Trigonal HfTi2W2N5 from first principles

This crystal was modelled from HfTi2Mo2N5 (R3m; itself made from TiN by substitution) by replacing Mo by W.

Method
We optimised the atoms and lattice with plane-wave r2SCAN in our DFT code, keeping the symmetry. We then ran the hybrid HSE06 (our DFT code) on the result. For comparison we relaxed it with the machine-learned potential SevenNet-l3i5.

Computing times, on virtual CPUs of a shared AMD EPYC server
Method | k-points | One run
r2SCAN (our DFT code) | 13×13×13 | 4.6 min on 1 CPU
r2SCAN (VASP) | 13×13×13 | not given
SCAN+rVV10 (VASP) | 13×13×13 | not given
r2SCAN+SOC (our DFT code) | 13×13×13 | 3.7 min on 4 CPUs
HSE06 (our DFT code) | 12×12×12 | 1.7 min on 16 CPUs
SevenNet-l3i5 | n/a | under 1 s on 1 CPU
PBEsol+DMFT (w2dynamics) | 12×12×12 | not given
One run is the wall time to compute the 10-atom cell from scratch, at fixed geometry with those k-points, plus any analysis of its bands, orbitals and charges, which differs between methods. DMFT's k-points and times are for primitive cells, which can have fewer atoms, and one run covers its bands and all the iterations of its loop.

A machine-learned potential finds that this structure, once disturbed, distorts and gains at least 47 meV per atom. HSE06 tends to make a metal's bands too wide and its moments too large, so a GGA is often nearer to measurement. The density of states is a broadened average over interpolated bands, and can be 20% or more from the value at the Fermi level itself.

Properties
Method | Formation energy (eV/atom) | Volume per atom (Å³) | Bulk modulus (GPa) | Density of states at E_F (states/eV per atom)
r2SCAN | −1.100 | 10.13 | n/a | 0.47
HSE06 | n/a | n/a | n/a | 0.35
SevenNet-l3i5 | −1.035 | 10.39 | 268 | n/a

It has no band gap in r2SCAN, and the states at the Fermi level are mainly Ti d and W d. It has none in HSE06 either. Dynamical mean-field theory (PBEsol+DMFT in w2dynamics; U = 4.6 eV and J = 0.57 eV on Ti d; a static U of 6 eV on N p) describes the paramagnet at 600 K. Such results depend on U and J, and some true Mott insulators stay metals. The paramagnet is a Fermi liquid. It has a mass enhancement of 1.1 and no large unscreened d moment.

Stability
At 0 K, SevenNet-l3i5 finds it unstable, with imaginary vibration in a supercell of 40 atoms (down to 84i cm⁻¹).

Structure
The crystal is trigonal, R3m (No. 160, hexagonal axes), with a = 3.042 Å, c = 37.925 Å. Its sites are N 3a (0, 0, 0.2970), 3a (0, 0, 0.8993), 3a (0, 0, 0.4984), 3a (0, 0, 0.1034), 3a (0, 0, 0.7014); Ti 3a (0, 0, 0.5992), 3a (0, 0, 0.8013); W 3a (0, 0, 0.1988), 3a (0, 0, 0.4026); Hf 3a (0, 0, 0.9986).